Computed properties of Ir2CuZn (P4mm)

The starting structure is a calculated one from the Alexandria database (agm003177466).

How was it computed?
We optimised the atoms and lattice with plane-wave r2SCAN in our DFT code, keeping the symmetry. For comparison we relaxed it with the hybrid HSE06 (our DFT code), PBEsol (our DFT code) and the machine-learned potential MACE-MPA-0.

Computing times, on virtual CPUs of a shared AMD EPYC server
Method | k-points | One run
r2SCAN (our DFT code) | 13×13×5 | 50 s on 1 CPU
PBEsol (our DFT code) | 13×13×5 | 28 s on 1 CPU
r2SCAN+rVV10 (our DFT code) | 13×13×5 | 35 s on 1 CPU
HSE06 (our DFT code) | 11×11×4 | 91 s on 2 CPUs
MACE-MPA-0 | n/a | under 1 s on 1 CPU
One run is the wall time to compute the 4-atom cell from scratch, at fixed geometry with those k-points, plus any analysis of its bands, orbitals and charges, which differs between methods.

The Fermi velocity is from interpolated bands, which at times puts it 10 to 20% too low. HSE06 tends to make a metal's bands too wide and its moments too large, so a GGA is often nearer to measurement. The density of states is a broadened average over interpolated bands, and can be 20% or more from the value at the Fermi level itself.

Where are the atoms?
The crystal is tetragonal (P4mm). Its primitive cell in fractional coordinates:
a, b, c = 2.72, 2.72, 7.261 Å; α, β, γ = 90°, 90°, 90°
Cu 0 0 0.5028
Zn 0.5 0.5 0.7405
Ir 0 0 0.999
Ir 0.5 0.5 0.2509

What does the calculation predict?
Property | r2SCAN | HSE06 | PBEsol | MACE-MPA-0
Formation energy (eV/atom) | −0.039 | −0.056 | −0.020 | −0.042
Volume per atom (Å³) | 13.43 | 13.57 | 13.27 | 13.70
Bulk modulus (GPa) | n/a | 197 | 220 | 212
Density of states at E_F (states/eV per atom) | 0.68 | 0.46 | 0.72 | n/a
Shear modulus (GPa) | n/a | 100 | 101 | 96
Debye temperature from elasticity (K) | n/a | 352 | 352 | 346
Highest phonon at Γ (cm⁻¹) | 224 | 222 | 229 | 199
Mean Fermi velocity (10⁵ m/s) | 3.8 | 5.0 | 3.6 | n/a

It has no band gap in r2SCAN, and the states at the Fermi level are mainly Ir d. It has none in HSE06 either. VdW-DF2 in the program VASP disagrees on the volume per atom, giving 15.17 Å³.

What is known of its stability?
At 0 K, r2SCAN finds no imaginary vibration at the zone centre.